Relaxed structures from a DFT study of interstitial W in Y2O3 (Ia-3)

They can include metastable forms and reference structures, such as a clean host or a free molecule. Learned potentials proposed many of the starting structures, and made any amorphous part.

A periodic cell (O96WY64, charge +5, atomic moments summing to 0.9 μB), relaxed in r2SCAN:
161
Lattice="-10.6087 -10.6087 0 -10.6087 0 -10.6087 0 -10.6087 -10.6087" pbc="T T T"
O -12.029 -12.063 -20.298
O -14.887 -14.416 -19.844
O -17.303 -16.965 -19.743
Y -12.713 -10.792 -18.748
Y -13.603 -15.919 -18.566
Y -15.967 -13.328 -18.255
Y -10.596 -7.905 -18.273
O -17.288 -14.885 -17.433
O -9.363 -9.558 -17.426
O -17.002 -19.728 -17.287
O -14.869 -17.385 -17.283
O -11.677 -12.095 -17.322
O -14.59 -11.351 -17.267
O -19.744 -17.295 -16.985
O -14.439 -14.431 -16.984
O -12.654 -9.263 -16.991
Y -13.263 -18.231 -15.907
Y -21.162 -15.859 -15.908
Y -15.903 -15.911 -15.904
Y -10.621 -15.915 -15.907
Y -18.611 -13.66 -15.924
Y -13.228 -12.933 -15.87
Y -10.569 -10.665 -15.871
Y -5.311 -10.613 -15.908
Y -7.97 -8.287 -15.911
Y -16.325 -11.018 -15.516
O -14.557 -9.279 -15.183
O -17.41 -17.276 -14.874
O -12.11 -14.516 -14.869
O -9.131 -11.978 -14.891
O -14.426 -19.841 -14.826
O -16.943 -14.355 -14.556
O -11.663 -17.386 -14.525
O -14.827 -12.151 -14.469
O -9.617 -9.129 -14.548
O -11.521 -6.717 -14.455
O -14.543 -16.948 -14.412
O -19.831 -14.856 -14.42
O -9.229 -14.855 -14.417
O -11.986 -11.643 -14.427
O -6.698 -9.553 -14.413
Y -15.917 -18.56 -13.589
Y -10.597 -13.273 -13.583
Y -18.221 -15.906 -13.268
Y -12.924 -15.908 -13.266
Y -8.306 -10.599 -13.263
Y -13.574 -10.663 -13.188
Y -2.985 -10.61 -13.25
Y -12.883 -5.256 -13.205
Y -10.621 -18.542 -12.924
Y -15.906 -13.302 -12.861
Y -5.296 -13.262 -12.917
Y -10.584 -7.963 -12.871
O -17.274 -11.637 -12.159
O -11.994 -20.144 -12.083
O -9.236 -16.952 -12.103
O -14.519 -14.866 -12.089
O -6.678 -11.632 -12.094
O -11.984 -9.579 -12.104
O -14.843 -9.133 -12.09
O -9.223 -6.334 -12.102
O -11.65 -14.417 -11.984
O -20.165 -12.099 -11.996
O -9.553 -12.103 -11.991
O -6.348 -6.786 -11.982
O -11.642 -3.808 -11.994
O -4.256 -9.094 -11.856
O -17.408 -14.523 -11.664
O -6.802 -14.532 -11.667
O -12.121 -17.282 -11.623
O -14.395 -11.982 -11.634
O -3.829 -11.971 -11.602
O -9.102 -9.234 -11.649
O -12.097 -6.686 -11.644
Y -15.92 -15.856 -10.661
Y -5.372 -10.65 -10.663
Y -8.012 -7.575 -10.657
Y -7.954 -18.227 -10.611
Y -10.586 -15.888 -10.633
Y -13.239 -13.597 -10.598
Y -18.561 -12.914 -10.613
Y -7.973 -12.94 -10.624
Y -15.925 -10.596 -10.607
Y -10.613 -10.613 -10.598
Y -13.261 -8.296 -10.601
Y -2.602 -8.245 -10.624
Y -15.92 -5.315 -10.606
Y -10.615 -5.308 -10.603
Y -13.272 -3.038 -10.633
O -9.116 -14.538 -9.57
O -12.084 -11.995 -9.556
O -17.417 -9.237 -9.571
O -14.427 -6.68 -9.566
O -9.117 -3.916 -9.576
O -6.785 -9.193 -9.538
O -3.873 -6.698 -9.544
O -9.597 -17.423 -9.239
O -14.843 -14.437 -9.226
O -16.955 -12.104 -9.243
O -6.34 -12.09 -9.238
O -1.068 -9.171 -9.213
O -11.653 -9.12 -9.232
O -9.575 -6.791 -9.226
O -6.765 -6.214 -9.196
O -11.98 -14.897 -9.099
O -9.214 -11.653 -9.112
O -14.544 -9.562 -9.135
O -11.993 -4.268 -9.121
O -9.24 -1.041 -9.124
O -3.957 -9.507 -8.53
Y -5.495 -7.754 -8.499
Y -10.607 -13.255 -8.295
Y -15.921 -7.956 -8.29
Y -10.564 -2.706 -8.334
Y -8.296 -15.924 -7.979
Y -18.24 -10.611 -7.958
Y -12.929 -10.614 -7.956
Y -7.633 -10.649 -7.996
Y -2.946 -5.287 -8.009
Y -8.348 -5.277 -7.947
Y -10.617 -7.954 -7.615
Y -5.308 -2.663 -7.624
O -14.54 -11.695 -6.793
O -9.13 -9.537 -6.781
O -11.986 -6.346 -6.792
O -6.67 -4.312 -6.782
O -9.565 -14.432 -6.701
O -11.646 -12.109 -6.676
O -1.395 -6.362 -6.742
O -9.569 -3.797 -6.678
O -6.05 -9.249 -6.625
O -4.225 -7.351 -6.641
W -4.09 -9.384 -6.518
O -6.861 -12.053 -6.402
O -3.792 -4.056 -6.354
O -6.805 -1.392 -6.358
O -12.083 -9.238 -6.349
O -9.113 -6.678 -6.332
Y -13.259 -12.932 -5.302
Y -10.609 -10.617 -5.316
Y -8.025 -8.268 -5.251
Y -7.958 -2.998 -5.313
Y -5.347 -5.261 -5.245
Y -2.453 -7.402 -5.122
O -9.053 -11.965 -4.275
O -6.791 -6.679 -4.267
O -1.485 -3.931 -4.262
O -9.581 -9.088 -3.93
O -6.328 -3.825 -3.934
O -4.251 -1.499 -3.912
O -11.974 -11.646 -3.808
O -6.746 -9.52 -3.756
O -3.892 -6.376 -3.818
Y -10.605 -13.252 -2.997
Y -5.349 -7.918 -2.976
Y -8.357 -10.598 -2.607
Y -7.637 -5.29 -2.639
O -3.932 -4.263 -1.507
O -6.351 -6.803 -1.395
O -9.132 -9.212 -1.044
Y -10.562 -10.613 -0.053

A periodic cell (O48WY32, charge +6), relaxed in HSE06:
81
Lattice="0 0 -10.6087 0 10.6087 0 10.6087 0 0" pbc="T T T"
Y 2.732 2.994 -10.559
Y 5.429 5.229 -10.589
Y 0.003 0.11 -10.524
Y 7.879 7.683 -10.547
Y 2.902 8.537 -10.429
Y 10.19 4.87 -10.17
O 1.318 6.618 -9.954
O 3.85 1.421 -9.575
O 6.893 3.971 -9.607
O 9.159 9.274 -9.595
O 9.628 1.574 -9.27
O 6.307 6.823 -9.263
O 1.131 3.781 -9.152
O 1.446 9.555 -9.159
O 6.727 1.093 -9.131
O 3.987 4.296 -9.14
O 9.172 6.421 -9.08
O 4.422 9.243 -9.15
Y 5.354 2.662 -8.284
Y 10.582 8.023 -8.293
Y 8.306 0.034 -7.962
Y 3.066 0.072 -7.921
Y 2.395 5.246 -7.861
Y 7.578 5.347 -7.912
Y 0.058 2.613 -7.558
Y 5.359 7.992 -7.581
O 9.291 4.307 -6.874
O 1.43 1.056 -6.811
O 3.96 6.382 -6.791
O 6.726 9.597 -6.803
O 4.308 1.504 -6.703
O 6.412 3.832 -6.705
O 1.119 6.807 -6.704
O 9.597 9.139 -6.72
O 9.153 1.406 -6.391
O 6.832 6.719 -6.355
O 1.534 3.964 -6.287
O 3.841 9.247 -6.329
Y 0.026 0.061 -5.378
Y 5.399 5.314 -5.362
Y 10.548 5.291 -5.412
Y 7.943 8.354 -5.372
Y 5.358 0.036 -5.337
Y 2.701 2.282 -5.337
Y 7.982 2.986 -5.334
Y 2.748 7.692 -5.35
O 3.953 3.85 -4.401
O 6.824 1.405 -4.288
O 1.461 9.226 -4.259
O 9.181 6.732 -4.244
O 9.616 3.842 -3.967
O 1.092 1.489 -3.938
O 4.281 6.748 -3.918
O 6.352 9.129 -3.938
O 9.171 9.709 -3.931
O 3.959 1.03 -3.82
O 6.74 4.277 -3.829
O 1.405 6.446 -3.205
Y 10.451 8.188 -3.227
Y 5.392 2.622 -3.044
Y 3.249 5.129 -2.881
Y 7.602 0.04 -2.681
Y 2.405 0.051 -2.726
Y 8.312 5.261 -2.711
Y 10.566 2.56 -2.374
Y 5.369 8.038 -2.383
O 9.285 0.986 -1.512
O 6.722 6.407 -1.498
O 6.377 1.513 -1.409
O 4.266 3.86 -1.423
O 1.16 8.512 -1.383
O 3.938 9.57 -1.438
O 1.331 4.654 -1.296
W 1.277 6.564 -1.256
O 9.977 6.604 -1.309
O 1.517 1.403 -1.097
O 9.1 3.853 -1.112
O 3.227 6.691 -1.137
O 6.81 9.249 -1.073
Y 5.383 0.081 -0.005
Y 7.934 2.258 -0.036

A periodic cell (O48WY32, charge +5, net moment 1 μB), relaxed in HSE06:
81
Lattice="0 0 -10.6087 0 10.6087 0 10.6087 0 0" pbc="T T T"
O 9.207 9.159 -9.666
O 3.825 1.423 -9.551
O 6.721 3.921 -9.552
O 1.479 6.697 -9.576
O 9.539 1.442 -9.215
O 0.999 3.814 -9.23
O 3.827 4.386 -9.225
O 6.352 6.792 -9.229
O 4.263 9.134 -9.249
O 9.219 6.326 -9.11
O 1.395 9.574 -9.122
O 6.652 1.128 -8.5
Y 5.106 2.864 -8.492
Y 0.046 7.919 -8.332
Y 8.498 10.439 -8.124
Y 2.265 5.327 -7.972
Y 7.657 5.338 -8.012
Y 2.971 10.575 -7.999
Y 0.01 2.715 -7.666
Y 5.243 7.884 -7.654
O 1.358 1.085 -6.793
O 3.94 6.295 -6.808
O 9.213 4.27 -6.74
O 1.042 6.801 -6.699
O 9.552 9.135 -6.708
O 4.555 1.362 -6.623
O 6.38 3.261 -6.641
O 6.621 9.877 -6.648
W 6.52 1.245 -6.523
O 8.555 1.359 -6.385
O 1.469 3.933 -6.36
O 6.784 6.683 -6.379
O 3.741 9.154 -6.403
Y 2.564 2.356 -5.255
Y 0.037 5.374 -5.292
Y 2.596 7.562 -5.321
Y 7.986 8.3 -5.258
Y 0.044 10.551 -5.269
Y 5.263 5.365 -5.237
Y 8.149 3.221 -5.134
Y 4.898 10.22 -4.931
O 6.644 1.344 -4.593
O 3.807 3.951 -4.269
O 9.11 6.72 -4.257
O 1.52 9.267 -4.292
O 4.285 6.842 -3.955
O 0.977 1.514 -3.946
O 3.843 1.094 -3.761
O 9.67 3.93 -3.839
O 6.708 4.257 -3.826
O 1.382 6.387 -3.814
O 6.381 9.084 -3.845
O 9.236 9.587 -3.813
Y 5.25 2.706 -2.983
Y 0.009 7.961 -2.974
Y 2.238 0.027 -2.609
Y 2.965 5.334 -2.645
Y 8.322 5.371 -2.604
Y 7.644 10.564 -2.565
Y 0.004 2.679 -2.275
Y 5.31 7.921 -2.254
O 9.218 1.069 -1.477
O 1.374 4.282 -1.489
O 6.689 6.368 -1.488
O 3.938 9.604 -1.53
O 6.37 1.498 -1.369
O 4.249 3.826 -1.406
O 9.566 6.806 -1.382
O 1.059 9.132 -1.39
O 3.806 6.706 -1.073
O 1.478 1.405 -1.048
O 9.1 3.936 -1.009
O 6.795 9.264 -0.983
Y 2.595 3.04 -0.053
Y 5.284 5.359 -0.057
Y 5.211 10.584 -0.068
Y 0.043 0 -0.04
Y 8.002 2.377 -0.021
Y 0.008 5.334 -0.018
Y 7.962 7.594 -0.011
Y 2.633 8.288 -0.019

A periodic cell (O48WY32, charge +4, net moment 2 μB), relaxed in HSE06:
81
Lattice="0 0 -10.6087 0 10.6087 0 10.6087 0 0" pbc="T T T"
O 3.818 1.39 -9.58
O 6.777 3.948 -9.629
O 1.532 6.664 -9.546
O 4.183 9.121 -9.268
O 8.775 9.155 -9.343
O 9.544 1.491 -9.235
O 1.07 3.801 -9.224
O 3.946 4.291 -9.155
O 6.583 7.074 -9.177
O 6.658 1.114 -9.121
O 1.338 9.603 -9.145
O 9.192 6.556 -8.903
Y 5.258 2.666 -8.322
Y 0.285 7.928 -8.249
Y 2.977 0.051 -7.985
Y 7.695 5.027 -7.986
W 7.966 7.95 -7.964
Y 8.238 0.264 -7.941
Y 2.346 5.241 -7.941
Y 5.037 7.973 -7.678
Y 0.066 2.626 -7.605
O 6.74 9.344 -7.024
O 1.377 1.002 -6.772
O 9.274 4.178 -6.805
O 3.985 6.298 -6.782
O 9.349 8.828 -6.75
O 4.254 1.491 -6.703
O 6.388 3.801 -6.692
O 1.139 6.78 -6.659
O 7.159 6.745 -6.584
O 3.792 9.237 -6.381
O 9.155 1.345 -6.298
O 1.505 3.902 -6.346
Y 5.25 0.025 -5.295
Y 2.655 2.295 -5.301
Y 7.986 2.975 -5.263
Y 5.29 5.224 -5.275
Y 0.024 5.283 -5.296
Y 2.684 7.593 -5.253
Y 0.043 0.014 -5.245
Y 7.953 8.262 -5.026
O 6.777 1.365 -4.306
O 3.848 3.915 -4.282
O 1.507 9.212 -4.254
O 9.127 6.654 -4.194
O 1.04 1.46 -3.926
O 9.584 3.806 -3.919
O 4.311 6.76 -3.943
O 6.298 9.147 -3.947
O 3.931 1.025 -3.843
O 6.704 4.239 -3.819
O 1.407 6.334 -3.821
O 9.247 9.542 -3.799
Y 5.306 2.637 -3.007
Y 0.061 7.93 -2.989
Y 2.314 0.002 -2.654
Y 7.605 0.052 -2.67
Y 3.009 5.29 -2.664
Y 8.327 5.24 -2.648
Y 0.017 2.655 -2.311
Y 5.262 7.971 -2.329
O 9.228 1.053 -1.499
O 1.393 4.267 -1.475
O 6.685 6.359 -1.519
O 3.917 9.566 -1.497
O 6.348 1.486 -1.399
O 4.284 3.832 -1.392
O 9.634 6.753 -1.371
O 1.012 9.141 -1.375
O 3.816 6.69 -1.064
O 6.806 9.247 -1.124
O 1.475 1.377 -1.035
O 9.155 3.927 -1.012
Y 7.98 7.639 -0.292
Y 7.946 2.317 -0.055
Y 5.28 5.278 -0.074
Y 2.639 8.308 -0.065
Y 5.299 0.009 -0.021
Y 0.032 0.068 -0.042
Y 2.669 2.997 -0.017
Y 0.074 5.267 -0.023

A periodic cell (O48WY32, charge +3, net moment 3 μB), relaxed in HSE06:
81
Lattice="0 0 -10.6087 0 10.6087 0 10.6087 0 0" pbc="T T T"
O 3.822 1.387 -9.58
O 6.774 3.924 -9.614
O 1.521 6.674 -9.554
O 8.98 9.165 -9.377
O 4.218 9.108 -9.26
O 9.557 1.506 -9.239
O 1.06 3.813 -9.225
O 6.553 6.936 -9.178
O 1.383 9.6 -9.155
O 6.668 1.089 -9.121
O 3.944 4.289 -9.143
O 9.181 6.537 -8.977
Y 5.264 2.655 -8.32
Y 0.247 7.962 -8.274
Y 2.992 0.037 -7.982
Y 8.277 0.232 -7.952
Y 7.655 5.059 -7.975
W 7.966 7.951 -7.963
Y 2.331 5.256 -7.945
Y 5.077 7.938 -7.653
Y 0.059 2.637 -7.606
O 6.751 9.365 -6.949
O 1.379 1.002 -6.784
O 9.264 4.204 -6.805
O 3.94 6.301 -6.771
O 4.263 1.479 -6.701
O 6.375 3.785 -6.687
O 1.105 6.792 -6.667
O 9.38 8.966 -6.749
O 6.952 6.736 -6.55
O 3.802 9.227 -6.373
O 9.157 1.367 -6.313
O 1.501 3.906 -6.347
Y 0.027 0.002 -5.267
Y 5.272 0.011 -5.303
Y 2.658 2.291 -5.308
Y 7.985 2.978 -5.269
Y 0.017 5.29 -5.303
Y 5.307 5.255 -5.295
Y 2.669 7.594 -5.26
Y 7.955 8.262 -5.074
O 6.788 1.364 -4.303
O 3.845 3.916 -4.282
O 1.496 9.213 -4.26
O 9.124 6.653 -4.216
O 1.039 1.464 -3.928
O 9.583 3.807 -3.919
O 4.305 6.771 -3.942
O 6.316 9.141 -3.938
O 3.932 1.024 -3.842
O 6.705 4.248 -3.825
O 1.402 6.334 -3.819
O 9.242 9.541 -3.799
Y 5.312 2.643 -3.014
Y 0.05 7.933 -2.992
Y 7.608 0.044 -2.668
Y 3.015 5.293 -2.662
Y 2.307 10.607 -2.656
Y 8.324 5.249 -2.65
Y 0.011 2.649 -2.304
Y 5.273 7.969 -2.327
O 9.227 1.044 -1.493
O 1.391 4.268 -1.476
O 6.69 6.36 -1.519
O 3.921 9.568 -1.499
O 6.349 1.485 -1.398
O 4.284 3.829 -1.389
O 9.617 6.76 -1.38
O 1.018 9.129 -1.376
O 3.828 6.688 -1.059
O 6.808 9.248 -1.102
O 1.479 1.376 -1.037
O 9.144 3.928 -1.014
Y 7.978 7.639 -0.245
Y 2.654 8.308 -0.058
Y 0.017 0.038 -0.024
Y 5.306 0.001 -0.015
Y 7.949 2.313 -0.048
Y 2.664 3 -0.01
Y 0.051 5.28 -0.015
Y 5.297 5.291 -0.05

A periodic cell (O48WY32, charge +2, net moment 2 μB), relaxed in HSE06:
81
Lattice="0 0 -10.6087 0 10.6087 0 10.6087 0 0" pbc="T T T"
Y 0.021 5.301 -10.605
O 3.814 1.39 -9.574
O 6.767 3.922 -9.599
O 1.516 6.684 -9.551
O 9.045 9.192 -9.399
O 4.223 9.111 -9.254
O 9.555 1.523 -9.237
O 1.047 3.822 -9.217
O 6.493 6.873 -9.169
O 1.395 9.606 -9.154
O 6.665 1.085 -9.123
O 3.93 4.288 -9.126
O 9.187 6.513 -8.999
Y 5.264 2.654 -8.314
Y 0.217 7.981 -8.274
Y 2.993 0.034 -7.975
Y 8.287 0.195 -7.954
Y 7.626 5.108 -7.958
W 7.956 7.956 -7.956
Y 2.311 5.268 -7.937
Y 0.04 2.648 -7.597
Y 5.087 7.93 -7.638
O 6.726 9.398 -6.913
O 1.374 1.014 -6.786
O 9.246 4.217 -6.789
O 3.909 6.305 -6.758
O 4.256 1.48 -6.695
O 6.357 3.78 -6.674
O 1.08 6.8 -6.658
O 9.419 9.038 -6.743
O 6.867 6.719 -6.513
O 3.788 9.227 -6.362
O 9.146 1.38 -6.313
O 1.49 3.912 -6.337
Y 5.282 0.001 -5.308
Y 2.65 2.294 -5.301
Y 7.974 2.985 -5.268
Y 0.002 5.296 -5.293
Y 5.307 5.279 -5.297
Y 2.653 7.594 -5.256
Y 0.003 10.601 -5.28
Y 7.951 8.265 -5.147
O 6.781 1.369 -4.291
O 3.833 3.92 -4.273
O 1.484 9.218 -4.254
O 9.117 6.658 -4.223
O 1.03 1.47 -3.925
O 9.571 3.812 -3.906
O 4.287 6.779 -3.928
O 6.313 9.143 -3.931
O 3.924 1.025 -3.839
O 6.692 4.253 -3.817
O 1.388 6.341 -3.805
O 9.235 9.555 -3.796
Y 5.299 2.647 -3.007
Y 0.018 7.944 -2.985
Y 2.294 0.004 -2.652
Y 7.603 0.026 -2.665
Y 3.008 5.298 -2.652
Y 8.31 5.276 -2.638
Y 0.004 2.655 -2.295
Y 5.285 7.968 -2.319
O 9.22 1.049 -1.486
O 1.38 4.277 -1.464
O 6.677 6.356 -1.507
O 3.915 9.57 -1.498
O 6.341 1.49 -1.396
O 4.273 3.832 -1.378
O 9.6 6.769 -1.372
O 1.016 9.132 -1.375
O 6.795 9.253 -1.08
O 1.471 1.382 -1.03
O 9.131 3.933 -1.012
O 3.82 6.693 -1.049
Y 7.961 7.646 -0.157
Y 5.302 0.005 -0.009
Y 10.605 0.023 -0.007
Y 7.939 2.316 -0.035
Y 2.652 3.008 -0.001
Y 5.301 5.31 -0.022
Y 2.65 8.316 -0.048

A periodic cell (O48WY32, charge +1, net moment 1 μB), relaxed in HSE06:
81
Lattice="0 0 -10.6087 0 10.6087 0 10.6087 0 0" pbc="T T T"
Y 10.596 0.007 -10.599
Y 0.007 5.312 -10.595
O 3.812 1.391 -9.571
O 6.765 3.911 -9.601
O 1.521 6.674 -9.559
O 9.073 9.194 -9.441
O 4.228 9.121 -9.25
O 9.56 1.52 -9.237
O 1.046 3.821 -9.219
O 6.471 6.838 -9.194
O 6.661 1.076 -9.123
O 3.928 4.283 -9.128
O 9.194 6.47 -9.072
O 1.391 9.599 -9.145
Y 5.275 2.658 -8.313
Y 0.144 7.963 -8.28
Y 2.99 0.022 -7.97
Y 7.631 5.157 -7.964
W 7.956 7.955 -7.956
Y 8.281 0.145 -7.948
Y 2.314 5.279 -7.942
Y 0.029 2.644 -7.599
Y 5.16 7.948 -7.631
O 1.375 1.019 -6.784
O 9.251 4.226 -6.789
O 3.913 6.311 -6.767
O 6.718 9.442 -6.84
O 4.257 1.482 -6.693
O 6.353 3.782 -6.674
O 1.075 6.789 -6.662
O 9.441 9.073 -6.718
O 6.84 6.716 -6.471
O 3.783 9.236 -6.353
O 9.147 1.39 -6.311
O 1.492 3.911 -6.34
Y 2.651 2.294 -5.303
Y 7.97 2.989 -5.281
Y 0.002 5.3 -5.3
Y 5.316 5.295 -5.314
Y 2.658 7.597 -5.276
Y 5.296 10.599 -5.317
Y 10.6 10.594 -5.295
Y 7.948 8.281 -5.16
O 6.785 1.374 -4.282
O 3.832 3.922 -4.272
O 1.485 9.218 -4.257
O 9.122 6.661 -4.227
O 1.032 1.471 -3.923
O 9.571 3.809 -3.912
O 4.283 6.785 -3.928
O 6.312 9.146 -3.912
O 3.923 1.03 -3.832
O 6.692 4.257 -3.82
O 1.392 6.341 -3.811
O 9.237 9.559 -3.783
Y 5.302 2.65 -3.009
Y 0.022 7.942 -2.99
Y 2.294 0 -2.651
Y 7.599 0.027 -2.658
Y 3.009 5.301 -2.653
Y 8.314 5.275 -2.645
Y 0.001 2.652 -2.293
Y 5.281 7.969 -2.313
O 9.22 1.045 -1.483
O 1.38 4.272 -1.471
O 6.675 6.352 -1.521
O 3.912 9.57 -1.492
O 6.341 1.493 -1.391
O 4.271 3.832 -1.38
O 9.6 6.765 -1.392
O 1.02 9.126 -1.375
O 6.79 9.249 -1.076
O 1.472 1.38 -1.031
O 9.127 3.928 -1.02
O 3.819 6.693 -1.047
Y 7.965 7.63 -0.144
Y 5.301 0.001 -0.003
Y 7.944 2.313 -0.022
Y 2.651 3.008 0
Y 5.313 5.317 -0.008
Y 2.645 8.314 -0.027

A periodic cell (O48WY32), relaxed in HSE06:
81
Lattice="0 0 -10.6087 0 10.6087 0 10.6087 0 0" pbc="T T T"
Y 5.324 5.316 -10.6
Y 10.601 5.323 -10.596
Y 5.316 10.596 -10.596
Y 10.596 10.599 -10.588
O 3.812 1.392 -9.569
O 6.778 3.904 -9.596
O 1.516 6.668 -9.56
O 9.138 9.186 -9.465
O 4.211 9.129 -9.255
O 9.561 1.515 -9.244
O 1.041 3.815 -9.223
O 6.447 6.774 -9.187
O 6.657 1.091 -9.13
O 3.926 4.273 -9.127
O 9.188 6.445 -9.138
O 1.398 9.595 -9.134
Y 5.285 2.663 -8.311
Y 0.105 7.938 -8.265
Y 2.99 0.022 -7.967
Y 8.266 0.105 -7.973
W 7.958 7.954 -7.954
Y 7.647 5.198 -7.939
Y 2.314 5.279 -7.945
Y 0.018 2.639 -7.6
Y 5.198 7.972 -7.647
O 1.377 1.029 -6.786
O 9.255 4.211 -6.782
O 3.905 6.315 -6.778
O 6.725 9.465 -6.775
O 4.262 1.487 -6.689
O 6.352 3.787 -6.668
O 1.092 6.781 -6.657
O 9.466 9.138 -6.724
O 6.773 6.724 -6.445
O 3.788 9.243 -6.352
O 9.135 1.398 -6.316
O 1.492 3.91 -6.342
Y 2.654 2.293 -5.3
Y 7.968 2.989 -5.28
Y 5.316 5.311 -5.323
Y 10.597 5.314 -5.315
Y 2.663 7.6 -5.285
Y 5.312 10.588 -5.316
Y 10.589 10.596 -5.311
Y 7.973 8.265 -5.199
O 6.786 1.376 -4.274
O 3.825 3.924 -4.269
O 1.488 9.223 -4.262
O 9.131 6.657 -4.212
O 1.034 1.478 -3.924
O 9.57 3.811 -3.911
O 4.274 6.785 -3.926
O 6.317 9.134 -3.905
O 3.925 1.033 -3.825
O 6.689 4.262 -3.815
O 1.393 6.342 -3.812
O 9.244 9.559 -3.788
Y 5.301 2.653 -3.009
Y 0.023 7.944 -2.99
Y 2.294 0.003 -2.654
Y 7.601 0.017 -2.663
Y 3.009 5.3 -2.649
Y 8.312 5.285 -2.64
Y 0.002 2.649 -2.294
Y 5.28 7.967 -2.313
O 9.223 1.04 -1.488
O 1.379 4.269 -1.478
O 6.668 6.351 -1.516
O 3.911 9.569 -1.492
O 6.342 1.491 -1.392
O 4.27 3.825 -1.378
O 9.596 6.777 -1.398
O 1.029 9.125 -1.377
O 6.782 9.254 -1.092
O 1.478 1.378 -1.033
O 9.126 3.925 -1.03
O 3.815 6.688 -1.041
Y 7.94 7.646 -0.105
Y 7.945 2.313 -0.023
Y 2.649 3.009 -0.003
Y 2.64 8.311 -0.018

A periodic cell (O48WY32, charge +6), relaxed in DD-RSH-CAM:
81
Lattice="0 0 -10.6087 0 10.6087 0 10.6087 0 0" pbc="T T T"
Y 2.735 3.001 -10.556
Y 5.436 5.22 -10.572
Y 10.594 0.116 -10.518
Y 7.864 7.687 -10.536
Y 2.888 8.561 -10.447
Y 10.205 4.885 -10.185
O 1.304 6.639 -9.983
O 3.852 1.427 -9.569
O 6.883 3.963 -9.598
O 9.156 9.272 -9.583
O 9.619 1.563 -9.262
O 6.312 6.814 -9.253
O 4.404 9.242 -9.156
O 1.439 9.562 -9.169
O 6.726 1.092 -9.138
O 1.126 3.791 -9.149
O 3.984 4.284 -9.135
O 9.17 6.415 -9.09
Y 5.358 2.655 -8.28
Y 10.577 8.025 -8.3
Y 8.301 0.038 -7.954
Y 3.065 0.074 -7.918
Y 7.58 5.342 -7.912
Y 2.399 5.236 -7.844
Y 0.053 2.612 -7.559
Y 5.352 7.993 -7.586
O 9.283 4.298 -6.862
O 1.432 1.065 -6.803
O 3.961 6.38 -6.781
O 6.724 9.59 -6.797
O 4.301 1.498 -6.702
O 6.412 3.839 -6.705
O 1.119 6.792 -6.707
O 9.591 9.141 -6.726
O 9.159 1.406 -6.391
O 6.825 6.72 -6.364
O 1.525 3.954 -6.292
O 3.849 9.244 -6.336
Y 0.024 0.059 -5.383
Y 5.404 5.313 -5.359
Y 10.54 5.274 -5.416
Y 2.758 7.691 -5.36
Y 7.94 8.353 -5.374
Y 5.357 0.037 -5.337
Y 2.703 2.288 -5.331
Y 7.976 2.98 -5.338
O 3.954 3.857 -4.383
O 6.818 1.403 -4.28
O 9.19 6.726 -4.252
O 1.463 9.226 -4.27
O 9.604 3.836 -3.963
O 1.091 1.481 -3.94
O 4.292 6.751 -3.916
O 6.357 9.138 -3.935
O 9.178 9.692 -3.932
O 3.956 1.037 -3.828
O 6.747 4.27 -3.831
Y 10.468 8.175 -3.252
O 1.424 6.447 -3.188
Y 5.395 2.619 -3.043
Y 3.272 5.147 -2.866
Y 7.608 0.032 -2.683
Y 2.403 0.062 -2.737
Y 8.32 5.256 -2.714
Y 10.556 2.545 -2.378
Y 5.381 8.047 -2.382
O 9.274 0.992 -1.504
O 6.727 6.409 -1.482
O 6.385 1.504 -1.41
O 4.273 3.87 -1.417
O 1.159 8.497 -1.402
O 3.937 9.581 -1.441
O 1.351 4.683 -1.282
W 1.284 6.571 -1.262
O 10.005 6.59 -1.33
O 1.502 1.407 -1.098
O 9.111 3.849 -1.106
O 3.211 6.711 -1.137
O 6.801 9.249 -1.07
Y 5.38 0.084 -0.003
Y 7.933 2.26 -0.032

A periodic cell (O48WY32, charge +5, net moment 1 μB), relaxed in DD-RSH-CAM:
81
Lattice="0 0 -10.6087 0 10.6087 0 10.6087 0 0" pbc="T T T"
O 3.845 1.424 -9.552
O 6.708 3.914 -9.565
O 1.465 6.695 -9.573
O 9.197 9.159 -9.643
O 4.262 9.142 -9.251
O 9.542 1.438 -9.214
O 0.999 3.815 -9.224
O 3.815 4.388 -9.234
O 6.347 6.779 -9.228
O 9.208 6.327 -9.122
O 1.398 9.565 -9.126
Y 5.093 2.883 -8.492
O 6.707 1.198 -8.448
Y 0.041 7.914 -8.332
Y 8.525 10.443 -8.079
Y 2.253 5.325 -7.972
Y 7.645 5.34 -8.018
Y 2.98 10.57 -8
Y 0.01 2.711 -7.655
Y 5.235 7.872 -7.656
O 1.373 1.085 -6.781
O 3.933 6.291 -6.804
O 6.386 3.334 -6.667
O 9.22 4.296 -6.747
O 1.046 6.792 -6.701
O 9.568 9.129 -6.692
O 4.565 1.338 -6.631
O 6.65 9.895 -6.603
W 6.548 1.31 -6.545
O 8.636 1.393 -6.39
O 1.467 3.923 -6.359
O 6.767 6.693 -6.387
O 3.741 9.14 -6.409
Y 0.039 5.377 -5.292
Y 2.592 7.559 -5.323
Y 7.977 8.312 -5.253
Y 0.049 10.552 -5.259
Y 2.566 2.348 -5.249
Y 8.158 3.252 -5.166
Y 5.261 5.367 -5.233
Y 4.902 10.215 -4.96
O 6.601 1.361 -4.669
O 3.814 3.941 -4.263
O 9.112 6.721 -4.254
O 1.508 9.258 -4.283
O 4.276 6.828 -3.951
O 0.992 1.505 -3.936
O 3.851 1.078 -3.767
O 9.667 3.929 -3.843
O 6.705 4.244 -3.829
O 1.382 6.389 -3.818
O 6.37 9.101 -3.83
O 9.226 9.582 -3.812
Y 5.238 2.708 -2.982
Y 0.003 7.957 -2.974
Y 2.235 0.022 -2.609
Y 2.96 5.327 -2.648
Y 8.324 5.367 -2.609
Y 7.648 10.533 -2.529
Y 0.006 2.675 -2.277
Y 5.304 7.911 -2.258
O 9.216 1.066 -1.466
O 1.372 4.275 -1.483
O 6.688 6.367 -1.487
O 3.92 9.584 -1.521
O 6.379 1.477 -1.383
O 4.241 3.827 -1.412
O 9.559 6.797 -1.382
O 1.055 9.133 -1.388
O 3.805 6.701 -1.079
O 1.473 1.4 -1.046
O 9.106 3.926 -1.017
O 6.779 9.25 -0.977
Y 2.587 3.039 -0.056
Y 5.282 5.355 -0.064
Y 5.181 10.572 -0.101
Y 8.014 2.376 -0.028
Y 0.003 5.329 -0.016
Y 7.962 7.587 -0.006
Y 2.623 8.28 -0.017
Y 0.038 10.606 -0.029
